Relaxed structures: LaH2

The outermost plane of H on both faces of a (111) film of LaH2 was replaced by N, Br or I. The film has 9 atoms in its cell. They relaxed, at the in-plane lattice that an earlier step gave it.

A (111) film of LaH2, about 10 Å thick, relaxed in PBEsol:
9
Lattice="3.9563 0 0 -1.9782 3.4263 0 0 0 21.0764" pbc="T T F"
H 0 0 6.537
La 1.978 1.142 7.393
H 0 2.284 8.121
H 1.978 1.142 9.707
La 0 2.284 10.538
H 0 0 11.369
H 0 2.284 12.955
La 0 0 13.683
H 1.978 1.142 14.539

A (111) film of LaH2, about 10 Å thick, with N for the outermost H, relaxed in PBEsol:
9
Lattice="3.9563 0 0 -1.9782 3.4263 0 0 0 21.0018" pbc="T T F"
N 0 0 6.588
La 1.978 1.142 6.902
H 0 2.284 8.232
H 1.978 1.142 9.767
La 0 2.284 10.501
H 0 0 11.235
H 0 2.284 12.77
La 0 0 14.1
N 1.978 1.142 14.414

A (111) film of LaH2, about 10 Å thick, with Br for the outermost H, relaxed in PBEsol:
9
Lattice="3.9563 0 0 -1.9782 3.4263 0 0 0 21.0018" pbc="T T F"
Br 0 0 5.402
La 1.978 1.142 7.35
H 0 2.284 8.065
H 1.978 1.142 9.691
La 0 2.284 10.501
H 0 0 11.311
H 0 2.284 12.937
La 0 0 13.652
Br 1.978 1.142 15.6

A (111) film of LaH2, about 10 Å thick, with I for the outermost H, relaxed in PBEsol:
9
Lattice="3.9563 0 0 -1.9782 3.4263 0 0 0 21.0018" pbc="T T F"
I 0 0 5.12
La 1.978 1.142 7.343
H 0 2.284 8.065
H 1.978 1.142 9.698
La 0 2.284 10.501
H 0 0 11.304
H 0 2.284 12.937
La 0 0 13.658
I 1.978 1.142 15.882
